Relaxed structures: In4S3Se2Te

In In4S3Se2Te, one Se atom in 6 (site 1 of 2) was replaced by As or Bi. All runs used one cell of 30 atoms, in which the atoms and the lattice relaxed.

In4S3Se2Te (Cm), relaxed in r2SCAN+D3(BJ):
{"group": "Cm", "cell": {"a": 6.958, "b": 3.906, "c": 18.913, "beta": 91.24}, "sites": [["In", "2a", 0.1392, 0.5, 0.9114], ["In", "2a", 0.1625, 0.5, 0.3896], ["In", "2a", 0.3085, 0, 0.5824], ["In", "2a", 0.3246, 0, 0.1141], ["S", "2a", 0.0692, 0, 0.4821], ["S", "2a", 0.1556, 0.5, 0.1731], ["S", "2a", 0.3369, 0, 0.3291], ["Se", "2a", 0.0536, 0, 0.0112], ["Se", "2a", 0.3119, 0, 0.8408], ["Te", "2a", 0.1379, 0.5, 0.6662]]}

In4S3Se2Te (Cm), relaxed in rVV10:
{"group": "Cm", "cell": {"a": 7.103, "b": 3.982, "c": 18.926, "beta": 91.44}, "sites": [["In", "2a", 0.1413, 0.5, 0.9089], ["In", "2a", 0.1572, 0.5, 0.3883], ["In", "2a", 0.3166, 0, 0.5832], ["In", "2a", 0.3186, 0, 0.1168], ["S", "2a", 0.0693, 0, 0.4833], ["S", "2a", 0.1495, 0.5, 0.1768], ["S", "2a", 0.332, 0, 0.3267], ["Se", "2a", 0.0561, 0, 0.0102], ["Se", "2a", 0.3139, 0, 0.8361], ["Te", "2a", 0.1455, 0.5, 0.6697]]}

As substituting for Se (site 1 of 2) in In4S3Se2Te (Cm), 1 in 6, relaxed in r2SCAN+D3(BJ):
30
Lattice="3.4709 -5.7909 0.0072 -3.4709 -5.7909 -0.0072 0.0204 0 -18.8313" pbc="T T T"
In -0.924 -9.696 -17.196
In -0.924 -1.886 -17.196
In -0.923 -5.791 -17.099
Se -2.157 -7.763 -15.807
Se -2.157 -3.819 -15.807
Se 1.3 -5.791 -15.715
Te -1.017 -9.641 -12.593
Te -1.032 -5.791 -12.581
Te -1.017 -1.941 -12.593
In -2.272 -7.724 -10.917
In 1.215 -5.791 -10.943
In -2.272 -3.858 -10.917
S -0.416 -7.725 -9.169
S 3.048 -5.791 -9.169
S -0.416 -3.856 -9.169
In -1.025 -9.65 -7.331
In -1.022 -5.791 -7.328
In -1.025 -1.931 -7.331
S -2.266 -7.72 -6.215
S 1.21 -5.791 -6.205
S -2.266 -3.862 -6.215
S -1.082 -9.608 -3.27
S -1.046 -5.791 -3.293
S -1.082 -1.974 -3.27
In -2.291 -7.675 -2.106
In 1.211 -5.791 -2.099
In -2.291 -3.907 -2.106
Se -0.349 -7.687 -0.202
As 3.089 -5.791 -0.222
Se -0.349 -3.895 -0.202

As substituting for Se (site 1 of 2) in In4S3Se2Te (Cm), 1 in 6, relaxed in rVV10:
30
Lattice="3.5456 -5.9323 -0.0192 -3.5456 -5.9323 0.0192 0.1637 0 -18.8958" pbc="T T T"
In -0.849 -9.928 -17.187
In -0.849 -1.936 -17.187
In -0.828 -5.932 -17.103
Se -2.085 -7.954 -15.77
Se -2.085 -3.91 -15.77
Se 1.425 -5.932 -15.657
Te -0.949 -9.875 -12.695
Te -0.976 -5.932 -12.689
Te -0.949 -1.989 -12.695
In -2.228 -7.908 -10.977
In 1.33 -5.932 -11.038
In -2.228 -3.957 -10.977
S -0.382 -7.909 -9.19
S 3.146 -5.932 -9.213
S -0.382 -3.956 -9.19
In -1.002 -9.889 -7.335
In -0.994 -5.932 -7.328
In -1.002 -1.976 -7.335
S -2.264 -7.912 -6.182
S 1.287 -5.932 -6.189
S -2.264 -3.953 -6.182
S -1.002 -5.932 -3.385
S -1.021 -9.881 -3.327
S -1.021 -1.983 -3.327
In -2.237 -7.885 -2.202
In -2.237 -3.979 -2.202
In 1.266 -5.932 -2.107
Se -0.395 -7.856 -0.194
As 3.108 -5.932 -0.155
Se -0.395 -4.009 -0.194
